Cu6InSn (P-6m2)

Cu6InSn was derived from Ni6InSn (P-6m2) by replacing Ni by Cu.

Structure relaxed by r2SCAN in a DFT program. Relaxed separately: the hybrid HSE06 and PBEsol.

Computing times, on virtual CPUs of a shared AMD EPYC server
Method | k-points | One run
r2SCAN | 9×9×9 | 1.9 min on 1 CPU
PBEsol | 9×9×9 | 72 s on 1 CPU
r2SCAN+SOC | 9×9×9 | 2.2 min on 2 CPUs
HSE06 | 7×7×7 | 72 s on 8 CPUs
One run is the wall time to compute the 8-atom cell from scratch, at fixed geometry with those k-points, plus any analysis of its bands, orbitals and charges, which differs between methods.

The resistivity is only the part that phonons cause in a perfect, ordered crystal, by the Boltzmann equation with harmonic phonons and no thermal expansion. In tests, half of 74 compounds measured 1.1 to 2 times r2SCAN's value, or 1.2 to 2.1 times PBEsol's, in part from their defects. A quarter measured more, carbides often several times as much, and a few about a third less than was computed. The mean over directions is the inverse of the mean conductivity, and is near a polycrystal's value. HSE06 tends to make a metal's bands too wide and its moments too large, so a GGA is often nearer to measurement.

The crystal is hexagonal (P-6m2). Its primitive cell in JSON:
{"lattice_angstrom": [[5.4866, 0.0, 0.0], [-2.7433, 4.7515, 0.0], [0.0, 0.0, 4.2771]], "species": ["Cu", "Cu", "Cu", "Cu", "Cu", "Cu", "In", "Sn"], "fractional": [[0.5109, 0.4891, 0.0], [0.9782, 0.4891, 0.0], [0.5109, 0.0218, 0.0], [0.8224, 0.1776, 0.5], [0.3553, 0.1776, 0.5], [0.8224, 0.6447, 0.5], [0.0, 0.0, 0.0], [0.3333, 0.6667, 0.5]]}

Formation energy (eV/atom): r2SCAN gives 0.009, HSE06 gives −0.058, PBEsol gives −0.014
Volume per atom (Å³): r2SCAN gives 13.94, HSE06 gives 14.35, PBEsol gives 13.73
Resistivity from phonons at 300 K (mean over directions), in μΩ cm: r2SCAN gives 7.01, PBEsol gives 6.69
Bulk modulus (GPa): PBEsol gives 129

It has no band gap in r2SCAN. It has none in HSE06 either.

At 0 K, r2SCAN finds no imaginary vibration in a supercell of 96 atoms.